Relaxed structures: V2TaNbO8

In V2TaNbO8, the spins of the V atoms were started parallel, alternating in sign from one plane of V to the next, or absent. Indices refer to the conventional cell of the ordered crystal (Immm). The atoms, the lattice and the sizes of the moments relaxed in each state.

V2TaNbO8 (Immm), spins ferromagnetic, relaxed in PBE (VASP):
{"group": "Immm", "cell": {"a": 6.041, "b": 6.619, "c": 6.733}, "sites": [["Nb", "2c", 0, 0, 0.5], ["O", "4g", 0, 0.197, 0], ["O", "4h", 0, 0.3015, 0.5], ["O", "8m", 0.2488, 0.5, 0.1975], ["Ta", "2d", 0, 0.5, 0], ["V", "4e", 0.2473, 0.5, 0.5]]}

V2TaNbO8 (started in Immm), spins alternating (110) planes, relaxed in PBE (VASP):
{"group": "Imm2", "cell": {"a": 6.594, "b": 6.694, "c": 6.079}, "sites": [["Nb", "2b", 0, 0.5, 0.2503], ["O", "4c", 0.197, 0, 0.2499], ["O", "4c", 0.1974, 0, 0.7498], ["O", "4d", 0, 0.3019, 0.9987], ["O", "4d", 0, 0.3019, 0.5012], ["Ta", "2b", 0, 0.5, 0.7503], ["V", "2a", 0, 0, 0.5011], ["V", "2a", 0, 0, 0.9991]]}

V2TaNbO8 (Immm), no spin, relaxed in PBE (VASP):
{"group": "Immm", "cell": {"a": 5.882, "b": 6.668, "c": 6.745}, "sites": [["Nb", "2c", 0, 0, 0.5], ["O", "4g", 0, 0.196, 0], ["O", "4h", 0, 0.3019, 0.5], ["O", "8m", 0.2473, 0.5, 0.2063], ["Ta", "2d", 0, 0.5, 0], ["V", "4e", 0.2462, 0.5, 0.5]]}
